Relaxed structures: PbCdSSe

A uniaxial stress strained PbCdSSe along [0001]. Positive strain is tensile. Indices refer to the conventional cell of the ordered crystal (P63mc). The atoms and the rest of the lattice relaxed, so that the only stress is the imposed one.

PbCdSSe (P63mc), relaxed in PBE (VASP):
{"group": "P6_3mc", "cell": {"a": 4.184, "c": 15.66}, "sites": [["Cd", "2b", "1/3", "2/3", 0.4026], ["Pb", "2b", "1/3", "2/3", 0.1768], ["S", "2b", "1/3", "2/3", 0.8439], ["Se", "2b", "1/3", "2/3", 0.5766]]}

PbCdSSe (P63mc), -0.75% uniaxial strain along [0001], relaxed in PBE (VASP):
{"group": "P6_3mc", "cell": {"a": 4.191, "c": 15.542}, "sites": [["Cd", "2b", "1/3", "2/3", 0.4025], ["Pb", "2b", "1/3", "2/3", 0.1773], ["S", "2b", "1/3", "2/3", 0.8434], ["Se", "2b", "1/3", "2/3", 0.5768]]}

PbCdSSe (P63mc), -1.5% uniaxial strain along [0001], relaxed in PBE (VASP):
{"group": "P6_3mc", "cell": {"a": 4.198, "c": 15.425}, "sites": [["Cd", "2b", "1/3", "2/3", 0.4023], ["Pb", "2b", "1/3", "2/3", 0.1777], ["S", "2b", "1/3", "2/3", 0.843], ["Se", "2b", "1/3", "2/3", 0.577]]}

PbCdSSe (P63mc), -2.25% uniaxial strain along [0001], relaxed in PBE (VASP):
{"group": "P6_3mc", "cell": {"a": 4.206, "c": 15.308}, "sites": [["Cd", "2b", "1/3", "2/3", 0.4021], ["Pb", "2b", "1/3", "2/3", 0.1781], ["S", "2b", "1/3", "2/3", 0.8426], ["Se", "2b", "1/3", "2/3", 0.5772]]}

PbCdSSe (P63mc), -2.25% uniaxial strain along [0001], other dimensions held, relaxed in PBE (VASP):
{"group": "P6_3mc", "cell": {"a": 4.184, "c": 15.308}, "sites": [["Cd", "2b", "1/3", "2/3", 0.4024], ["Pb", "2b", "1/3", "2/3", 0.1786], ["S", "2b", "1/3", "2/3", 0.8419], ["Se", "2b", "1/3", "2/3", 0.5771]]}
